Relaxed structures: CsCaF3

Shear strain was applied to CsCaF3 between [110] and [001]. The strain is the decrease of the right angle between them, in hundredths of a radian. Indices refer to the conventional cell of the ordered crystal (Pm-3m). Only the atoms relaxed in the strained cells.

CsCaF3 (Pm-3m), +1.12% shear strain between [110] and [001], relaxed in PBEsol (VASP):
{"group": "C2/m", "cell": {"a": 6.361, "b": 6.361, "c": 4.498, "beta": 90.64}, "sites": [["Ca", "2d", 0, 0.5, 0.5], ["Cs", "2a", 0, 0, 0], ["F", "2b", 0, 0.5, 0], ["F", "4f", 0.25, 0.25, 0.5]]}

CsCaF3 (Pm-3m), +2.25% shear strain between [110] and [001], relaxed in PBEsol (VASP):
{"group": "C2/m", "cell": {"a": 6.361, "b": 6.361, "c": 4.498, "beta": 91.29}, "sites": [["Ca", "2d", 0, 0.5, 0.5], ["Cs", "2a", 0, 0, 0], ["F", "2b", 0, 0.5, 0], ["F", "4f", 0.25, 0.25, 0.5]]}

CsCaF3 (Pm-3m), +3.38% shear strain between [110] and [001], relaxed in PBEsol (VASP):
{"group": "C2/m", "cell": {"a": 6.361, "b": 6.361, "c": 4.498, "beta": 91.94}, "sites": [["Ca", "2d", 0, 0.5, 0.5], ["Cs", "2a", 0, 0, 0], ["F", "2b", 0, 0.5, 0], ["F", "4f", 0.25, 0.25, 0.5]]}
